ZrWO5 (I4mm)

This crystal was built from HfWO5 (I4mm; itself made from Ta2O5 by substitution) by replacing Hf by V, then replacing V by Zr.

How was it computed?
PBE: plane-wave DFT (VASP), gave the structure
PET-OMat-S: machine-learned potential, relaxed for itself

Computing times, on virtual CPUs of a shared server
Method | k-points | One run
PBE (VASP) | 8×8×8 | 3.6 min on 1 CPU
PET-OMat-S | n/a | under 1 s on 1 CPU
One run is the wall time to compute the 7-atom cell from scratch, at fixed geometry with those k-points, plus any analysis of its bands, orbitals and charges, which differs between methods.

A machine-learned potential finds that this structure, once disturbed, distorts and gains at least 65 meV per atom. Spin-orbit coupling is left out of the properties listed below, though the crystal holds W.

Where are the atoms?
The crystal is tetragonal (I4mm). Its primitive cell in extended XYZ format, in Å:
7
Lattice="-2.6727 2.6727 4.8812 2.6727 -2.6727 4.8812 2.6727 2.6727 -4.8812" pbc="T T T"
O 0 0 0.101
O -1.282 1.282 2.416
O 1.282 -1.282 2.416
O 1.391 1.391 -2.465
O 1.282 1.282 2.416
Zr 0 0 7.834
W 0 0 1.927

Zr has 5 O at 2.03 to 2.04 Å; W has 5 O at 1.83 to 1.88 Å.

What does the calculation predict?
Property | PBE | PET-OMat-S
Band gap (eV) | 1.42 | n/a
Formation energy (eV/atom) | −2.578 | n/a
Volume per atom (Å³) | 19.93 | 20.14
Harmonic-mean electron mass (m_e) | 0.445 | n/a

In PBE the gap is direct; the valence edge is mainly O p; the conduction edge is mainly W d and Zr d.

What is known of its stability?
At 0 K, PET-OMat-S finds it unstable, with imaginary vibration at the zone centre (down to 166i cm⁻¹).